Relaxed structures: Pb4Cd4S7Se

In Pb4Cd4S7Se, every Cd atom was replaced by Zn or Hg. Each began in the structure of Pb4Cd4S7Se, and the atoms and the lattice relaxed within its symmetry.

Pb4Cd4S7Se (P3m1), unstable to distortion according to a learned potential, relaxed in PBEsol (VASP):
{"group": "P3m1", "cell": {"a": 4.215, "c": 30.693}, "sites": [["Cd", "1a", 0, 0, 0.1322], ["Cd", "1c", "2/3", "1/3", 0.0261], ["Cd", "1c", "2/3", "1/3", 0.2388], ["Cd", "1c", "2/3", "1/3", 0.4882], ["Pb", "1a", 0, 0, 0.3653], ["Pb", "1a", 0, 0, 0.6139], ["Pb", "1a", 0, 0, 0.8938], ["Pb", "1c", "2/3", "1/3", 0.754], ["S", "1a", 0, 0, 0.2163], ["S", "1a", 0, 0, 0.464], ["S", "1a", 0, 0, 0.7111], ["S", "1c", "2/3", "1/3", 0.1097], ["S", "1c", "2/3", "1/3", 0.3229], ["S", "1c", "2/3", "1/3", 0.572], ["S", "1c", "2/3", "1/3", 0.8504], ["Se", "1a", 0, 0, 0.9952]]}

Pb4Zn4S7Se (P3m1), unstable to distortion according to a learned potential, relaxed in PBEsol (VASP):
{"group": "P3m1", "cell": {"a": 3.91, "c": 31.172}, "sites": [["Pb", "1a", 0, 0, 0.3585], ["Pb", "1a", 0, 0, 0.6063], ["Pb", "1a", 0, 0, 0.9051], ["Pb", "1c", "2/3", "1/3", 0.7557], ["S", "1a", 0, 0, 0.2138], ["S", "1a", 0, 0, 0.4615], ["S", "1a", 0, 0, 0.7078], ["S", "1c", "2/3", "1/3", 0.1167], ["S", "1c", "2/3", "1/3", 0.3101], ["S", "1c", "2/3", "1/3", 0.5585], ["S", "1c", "2/3", "1/3", 0.857], ["Se", "1a", 0, 0, 0.0123], ["Zn", "1a", 0, 0, 0.1366], ["Zn", "1c", "2/3", "1/3", 0.0401], ["Zn", "1c", "2/3", "1/3", 0.2332], ["Zn", "1c", "2/3", "1/3", 0.4808]]}

Pb4Hg4S7Se (P3m1), unstable to distortion according to a learned potential, relaxed in PBEsol (VASP):
{"group": "P3m1", "cell": {"a": 4.23, "c": 30.976}, "sites": [["Hg", "1a", 0, 0, 0.1318], ["Hg", "1c", "2/3", "1/3", 0.0252], ["Hg", "1c", "2/3", "1/3", 0.2395], ["Hg", "1c", "2/3", "1/3", 0.4884], ["Pb", "1a", 0, 0, 0.3661], ["Pb", "1a", 0, 0, 0.6141], ["Pb", "1a", 0, 0, 0.8922], ["Pb", "1c", "2/3", "1/3", 0.7532], ["S", "1a", 0, 0, 0.2168], ["S", "1a", 0, 0, 0.4649], ["S", "1a", 0, 0, 0.7112], ["S", "1c", "2/3", "1/3", 0.1091], ["S", "1c", "2/3", "1/3", 0.3245], ["S", "1c", "2/3", "1/3", 0.573], ["S", "1c", "2/3", "1/3", 0.8497], ["Se", "1a", 0, 0, 0.994]]}

Pb4Zn4S7Se (P3m1), held on the lattice of Pb4Cd4S7Se, relaxed in r2SCAN (VASP):
{"group": "P3m1", "cell": {"a": 4.246, "c": 31.117}, "sites": [["Pb", "1a", 0, 0, 0.3523], ["Pb", "1a", 0, 0, 0.602], ["Pb", "1a", 0, 0, 0.9052], ["Pb", "1c", "2/3", "1/3", 0.7537], ["S", "1a", 0, 0, 0.2144], ["S", "1a", 0, 0, 0.4624], ["S", "1a", 0, 0, 0.7102], ["S", "1c", "2/3", "1/3", 0.1201], ["S", "1c", "2/3", "1/3", 0.3094], ["S", "1c", "2/3", "1/3", 0.5594], ["S", "1c", "2/3", "1/3", 0.8615], ["Se", "1a", 0, 0, 0.0187], ["Zn", "1a", 0, 0, 0.1354], ["Zn", "1c", "2/3", "1/3", 0.041], ["Zn", "1c", "2/3", "1/3", 0.2288], ["Zn", "1c", "2/3", "1/3", 0.4798]]}

Pb4Zn4S7Se (P3m1), held on the lattice of Pb4Cd4S7Se, relaxed in PBEsol (VASP):
{"group": "P3m1", "cell": {"a": 4.215, "c": 30.693}, "sites": [["Pb", "1a", 0, 0, 0.3543], ["Pb", "1a", 0, 0, 0.6042], ["Pb", "1a", 0, 0, 0.9041], ["Pb", "1c", "2/3", "1/3", 0.7543], ["S", "1a", 0, 0, 0.2142], ["S", "1a", 0, 0, 0.4626], ["S", "1a", 0, 0, 0.7102], ["S", "1c", "2/3", "1/3", 0.1185], ["S", "1c", "2/3", "1/3", 0.3105], ["S", "1c", "2/3", "1/3", 0.5608], ["S", "1c", "2/3", "1/3", 0.8597], ["Se", "1a", 0, 0, 0.0157], ["Zn", "1a", 0, 0, 0.1347], ["Zn", "1c", "2/3", "1/3", 0.0391], ["Zn", "1c", "2/3", "1/3", 0.23], ["Zn", "1c", "2/3", "1/3", 0.481]]}
